Computed properties of Cs4Sn3PbI12 (Pm)

This crystal was built from CsPbI3 (Pnma) by replacing 75% of the Pb by Sn in an ordered pattern.

The geometry is from PBE (GPAW, 550 eV cutoff) under symmetry constraints. Single-point runs followed with the hybrid PBE0 (VASP).

Computing times, on virtual CPUs of a shared server
Method | k-points | One run
PBE (GPAW) | 2×4×1 | 3.6 min on 6 CPUs
PBE0 (VASP) | 1×3×1 | not given
One run is the wall time to compute the 20-atom cell from scratch, at fixed geometry with those k-points, plus any analysis of its bands, orbitals and charges, which differs between methods.

The PBE0 k-mesh misses a band edge, which was reached by a step of 0.19 eV along the PBE bands. Spin-orbit coupling is left out of the properties listed below, though the crystal holds I and Pb. The formation energy's elemental references include the I2 molecule.

The crystal is monoclinic (Pm). Its primitive cell in POSCAR format:
Cs4Sn3PbI12
1.0
10.8834 0 -0.012
0 4.8362 0
-0.0201 0 18.0857
I Cs Sn Pb
12 4 3 1
Direct
0.3345 0.75 0.9998
0.6648 0.25 0.9968
0.8318 0.75 0.4995
0.1657 0.25 0.5009
0.0283 0.25 0.1102
0.9787 0.75 0.89
0.5205 0.25 0.3912
0.4776 0.75 0.6101
0.2886 0.25 0.7895
0.7085 0.75 0.2129
0.7895 0.25 0.7098
0.2107 0.75 0.2906
0.0741 0.75 0.6712
0.9244 0.25 0.3284
0.5746 0.75 0.8264
0.4258 0.25 0.1727
0.1633 0.25 0.9398
0.6604 0.25 0.5599
0.3379 0.75 0.4407
0.8402 0.75 0.0596

At 0 K, the machine-learned potential PET-OMat-S finds a vibration that is very soft or unstable.

Property | Method and value
Band gap (eV) | PBE gives 2.09, PBE0 gives 3.46
Formation energy (eV/atom) | PBE gives −1.117
Volume per atom (Å³) | PBE gives 47.60

In PBE the gap is indirect; the valence edge is mainly I p and Sn s; the conduction edge is mainly Sn p.

The measured band gap is 1.28 eV (Kuan et al., 2021; one of 2 reports; on samples of about this composition whose sites are disordered), while PBE0 gives 3.46 eV.